Relaxed structures: MgSc2Se4

One point defect at a time was put into MgSc2Se4: Sc vacancy; Mg interstitial; Se interstitial. The perfect cell has 28 atoms. Its lattice was held, and the atoms relaxed.

A neutral Sc vacancy in MgSc2Se4 (Fd-3m), 28-atom cell, relaxed in r2SCAN (VASP) (doubtful: the cell, or its vacuum, may be too small for this result):
27
Lattice="0 -5.5887 -5.5887 0 -5.5887 5.5887 -11.1775 0 0" pbc="T T T"
Se -1.337 -4.319 -4.191
Se -7.051 -4.197 -4.069
Sc -9.783 -4.482 -3.906
Mg -8.258 -8.264 -2.828
Mg -2.719 -2.707 -2.705
Se -1.557 -7.065 -1.561
Se -4.155 -9.684 -1.458
Sc -4.194 -6.947 -1.441
Se -9.657 -4.118 -1.363
Sc -6.972 -4.081 -1.363
Sc -1.489 -9.78 -1.298
Se -6.831 -6.827 -1.323
Se -4.243 -4.23 -1.287
Se -9.852 -9.171 -0.915
Mg -0.13 -5.56 -0.124
Mg -5.669 -0.095 -0.093
Se -9.714 -7.473 0.783
Se -4.234 -6.929 1.296
Se -9.908 -1.436 1.318
Sc -1.416 -1.436 1.282
Sc -6.899 -7.09 1.392
Se -6.931 -4.346 1.358
Sc -4.194 -4.213 1.414
Se -4.146 -1.513 1.431
Se -1.457 -4.158 1.547
Se -7.224 -7.029 4.001
Se -1.165 -6.8 4.23

A neutral Sc vacancy in MgSc2Se4 (Fd-3m), 28-atom cell, relaxed in PBEsol (VASP) (doubtful: the cell, or its vacuum, may be too small for this result):
27
Lattice="0 -5.5486 -5.5486 0 -5.5486 5.5486 -11.0972 0 0" pbc="T T T"
Se -1.322 -4.293 -4.149
Se -7.006 -4.179 -4.035
Sc -9.713 -4.473 -3.855
Mg -8.225 -8.21 -2.81
Se -1.54 -7.011 -1.559
Se -4.127 -9.603 -1.449
Sc -4.164 -6.895 -1.433
Sc -6.918 -4.051 -1.354
Sc -1.481 -9.699 -1.278
Se -6.788 -6.768 -1.316
Se -4.212 -4.197 -1.276
Se -9.575 -4.027 -1.335
Se -9.799 -9.134 -0.891
Mg -0.103 -5.517 -0.118
Se -9.626 -7.436 0.807
Se -9.85 -1.444 1.248
Se -4.201 -6.879 1.275
Se -6.875 -4.33 1.349
Sc -1.41 -1.425 1.272
Sc -6.847 -7.05 1.372
Sc -4.164 -4.182 1.403
Se -4.116 -1.503 1.418
Se -1.453 -4.128 1.551
Mg -2.68 -8.209 2.882
Se -7.235 -6.977 3.95
Se -1.093 -6.729 4.198
Mg -5.648 -5.661 5.43

A neutral Mg interstitial in MgSc2Se4 (Fd-3m), 28-atom cell, spin-polarized, relaxed in r2SCAN (VASP):
29
Lattice="0 -5.5887 -5.5887 0 -5.5887 5.5887 -11.1775 0 0" pbc="T T T"
Se -9.948 -6.848 -4.292
Se -1.229 -4.33 -4.292
Sc -1.466 -7.023 -4.104
Sc -9.711 -4.154 -4.104
Se -4.158 -7.021 -3.999
Se -7.019 -4.156 -4
Mg -8.471 -8.224 -2.916
Mg -2.708 -2.955 -2.915
Sc -1.363 -9.77 -1.373
Se -1.483 -7.069 -1.393
Se -9.694 -4.108 -1.394
Sc -9.814 -1.407 -1.374
Se -9.707 -9.836 -1.287
Se -4.17 -9.75 -1.322
Sc -4.173 -6.954 -1.285
Sc -7.004 -4.223 -1.285
Se -7.007 -1.427 -1.323
Se -1.471 -1.342 -1.287
Se -6.904 -7.038 -1.219
Se -4.273 -4.14 -1.218
Mg -6.821 -9.968 -0.966
Mg -4.357 -1.209 -0.966
Mg 0 -5.588 0.059
Se -9.708 -7.049 1.542
Sc -7.008 -7.031 1.52
Se -4.274 -6.888 1.504
Se -6.903 -4.289 1.504
Sc -4.17 -4.147 1.521
Se -1.47 -4.128 1.542

A neutral Mg interstitial in MgSc2Se4 (Fd-3m), 28-atom cell, spin-polarized, relaxed in PBEsol (VASP):
29
Lattice="0 -5.5486 -5.5486 0 -5.5486 5.5486 -11.0972 0 0" pbc="T T T"
Se -9.905 -6.79 -4.276
Se -1.192 -4.308 -4.276
Sc -1.486 -6.97 -4.081
Sc -9.611 -4.127 -4.081
Se -4.161 -6.946 -3.96
Se -6.936 -4.151 -3.96
Mg -8.413 -8.143 -2.905
Mg -2.685 -2.954 -2.904
Sc -1.356 -9.7 -1.372
Se -1.481 -7.022 -1.393
Se -9.616 -4.074 -1.393
Sc -9.742 -1.397 -1.372
Se -9.645 -9.767 -1.281
Se -4.127 -9.657 -1.292
Sc -4.145 -6.901 -1.269
Sc -6.952 -4.196 -1.269
Se -6.97 -1.44 -1.292
Se -1.452 -1.33 -1.281
Se -6.852 -6.979 -1.19
Se -4.245 -4.119 -1.19
Mg -6.786 -9.89 -0.993
Mg -4.311 -1.207 -0.993
Mg 0 -5.548 0.055
Se -9.623 -7.006 1.527
Sc -6.95 -7.002 1.528
Se -4.243 -6.819 1.509
Se -6.854 -4.279 1.509
Sc -4.147 -4.095 1.528
Se -1.474 -4.091 1.527

A neutral Se interstitial in MgSc2Se4 (Fd-3m), 28-atom cell, relaxed in r2SCAN (VASP):
29
Lattice="0 -5.5887 -5.5887 0 -5.5887 5.5887 -11.1775 0 0" pbc="T T T"
Mg -5.643 -5.656 -5.469
Se -9.829 -6.892 -4.263
Se -4.046 -7.072 -4.075
Sc -9.765 -4.184 -4.137
Se -5.268 -9.159 -1.528
Se -1.507 -7.118 -1.455
Se -9.694 -4.096 -1.458
Se -6.985 -6.75 -1.382
Sc -4.188 -6.705 -1.431
Sc -6.967 -4.082 -1.422
Sc -9.697 -1.406 -1.393
Se -9.707 -9.875 -1.278
Se -1.175 -1.407 -1.326
Se -4.267 -4.093 -1.224
Mg -0.01 -5.592 -0.006
Se -4.3 -6.943 1.202
Se -6.968 -4.27 1.212
Se -1.282 -9.866 1.309
Sc -7.008 -6.951 1.335
Sc -1.352 -1.412 1.407
Se -7.082 -9.659 1.502
Se -9.701 -7.063 1.475
Se -1.453 -4.095 1.478
Sc -4.233 -4.227 1.622
Mg -2.792 -8.347 2.748
Mg -8.338 -2.792 2.762
Se -7.034 -7.003 4.053
Se -3.566 -5.263 4.082
Sc -1.145 -4.199 4.174

A neutral Se interstitial in MgSc2Se4 (Fd-3m), 28-atom cell, relaxed in PBEsol (VASP):
29
Lattice="0 -5.5486 -5.5486 0 -5.5486 5.5486 -11.0972 0 0" pbc="T T T"
Mg -5.601 -5.62 -5.413
Se -9.753 -6.837 -4.23
Se -1.277 -4.253 -4.249
Se -3.997 -7.037 -4.052
Sc -1.33 -6.951 -4.137
Sc -9.702 -4.152 -4.096
Se -5.259 -9.086 -1.531
Se -1.508 -7.083 -1.438
Se -6.923 -6.689 -1.388
Sc -4.159 -6.647 -1.431
Se -9.613 -4.06 -1.44
Sc -6.906 -4.033 -1.429
Sc -9.619 -1.395 -1.378
Se -9.638 -9.815 -1.251
Se -1.164 -1.397 -1.303
Se -4.242 -4.055 -1.193
Mg -0.016 -5.554 -0.007
Se -4.279 -6.895 1.178
Se -6.91 -4.242 1.183
Sc -6.961 -6.893 1.312
Se -7.043 -9.573 1.478
Se -9.631 -7.014 1.474
Se -1.452 -4.063 1.475
Sc -4.2 -4.202 1.623
Mg -2.782 -8.276 2.731
Mg -8.268 -2.791 2.747
Se -6.978 -6.936 3.999
Se -3.539 -5.259 4.044
Sc -1.137 -4.178 4.149
